Relaxed structures: AlAs

A uniaxial stress strained AlAs along [111]. Positive strain is tensile. The atoms and the rest of the lattice relaxed, so that the only stress is the imposed one.

AlAs (F-43m), -1% uniaxial strain along [111], relaxed in PBEsol (VASP):
{"group": "R3m", "cell": {"a": 4.026, "c": 9.742}, "sites": [["Al", "3a", 0, 0, 0.9994], ["As", "3a", 0, 0, 0.2506]]}

AlAs (F-43m), -1% uniaxial strain along [111], relaxed in LDA (CP2K):
{"group": "R3m", "cell": {"a": 3.99, "c": 9.656}, "sites": [["Al", "3a", 0, 0, 0.9994], ["As", "3a", 0, 0, 0.2506]]}

AlAs (F-43m), -2% uniaxial strain along [111], relaxed in PBEsol (VASP):
{"group": "R3m", "cell": {"a": 4.035, "c": 9.643}, "sites": [["Al", "3a", 0, 0, 0.9987], ["As", "3a", 0, 0, 0.2513]]}

AlAs (F-43m), -2% uniaxial strain along [111], relaxed in LDA (CP2K):
{"group": "R3m", "cell": {"a": 3.999, "c": 9.559}, "sites": [["Al", "3a", 0, 0, 0.0013], ["As", "3a", 0, 0, 0.7487]]}

AlAs (F-43m), -3% uniaxial strain along [111], relaxed in PBEsol (VASP):
{"group": "R3m", "cell": {"a": 4.044, "c": 9.545}, "sites": [["Al", "3a", 0, 0, 0.9979], ["As", "3a", 0, 0, 0.2521]]}

AlAs (F-43m), -3% uniaxial strain along [111], relaxed in LDA (CP2K):
{"group": "R3m", "cell": {"a": 4.008, "c": 9.461}, "sites": [["Al", "3a", 0, 0, 0.998], ["As", "3a", 0, 0, 0.252]]}

AlAs (F-43m), -3% uniaxial strain along [111], other dimensions held, relaxed in PBEsol (VASP):
{"group": "R3m", "cell": {"a": 4.017, "c": 9.545}, "sites": [["Al", "3a", 0, 0, 0.9983], ["As", "3a", 0, 0, 0.2517]]}

AlAs (F-43m), -3% uniaxial strain along [111], other dimensions held, relaxed in LDA (CP2K):
{"group": "R3m", "cell": {"a": 3.982, "c": 9.461}, "sites": [["Al", "3a", 0, 0, 0.9983], ["As", "3a", 0, 0, 0.2517]]}
